Tetragonal Re5Ni from first principles

This crystal was modelled from Mn5Ni (P4/mmm) by replacing Mn by Re.

Method
We optimised the atoms and lattice with plane-wave PBEsol in VASP, keeping the symmetry. For comparison we relaxed it with the machine-learned potential PET-OMat-S.

Computing times, on virtual CPUs of a shared Intel Xeon server
Method | k-points | One run
PBEsol (VASP) | 14×14×3 | not given
r2SCAN (GPAW) | 14×14×3 | 2.8 min on 6 CPUs
TM (VASP) | 14×14×3 | not given
PET-OMat-S | n/a | under 1 s on 1 CPU
PBEsol+DMFT (w2dynamics) | 18×18×4 | not given
One run is the wall time to compute the 6-atom cell from scratch, at fixed geometry with those k-points, plus any analysis of its bands, orbitals and charges, which differs between methods. DMFT's k-points and times are for primitive cells, which can have fewer atoms, and one run covers its bands and all the iterations of its loop.

The properties listed below are for a state with no moment on Ni. The density of states is a broadened average over interpolated bands, and can be 20% or more from the value at the Fermi level itself.

Structure
The crystal is tetragonal (P4/mmm). Its primitive cell in extended XYZ format, in Å:
6
Lattice="2.7158 0 0 0 2.7158 0 0 0 11.3185" pbc="T T T"
Re 0 0 0
Re 0 0 3.901
Re 0 0 7.417
Re 1.358 1.358 1.958
Re 1.358 1.358 9.361
Ni 1.358 1.358 5.659

Properties
Property | Method and value
Formation energy (eV/atom) | PBEsol gives 0.106, PET-OMat-S gives 0.103
Volume per atom (Å³) | PBEsol gives 13.91, PET-OMat-S gives 14.40
Bulk modulus (GPa) | PET-OMat-S gives 307
Density of states at E_F (states/eV per atom) | PBEsol gives 1.01

It has no band gap in PBEsol, and the states at the Fermi level are mainly Re d and Ni d. Dynamical mean-field theory (PBEsol+DMFT in w2dynamics; U = 8.5 eV and J = 0.93 eV on Ni d) describes the paramagnet at 600 K. Such results depend on U and J. The paramagnet is a Fermi liquid. It has a mass enhancement of 1.1 and no large unscreened d moment.

Stability
At 0 K, PET-OMat-S finds it unstable, with imaginary vibration in a supercell of 24 atoms (down to 28i cm⁻¹). In PBEsol it is unstable against its elements.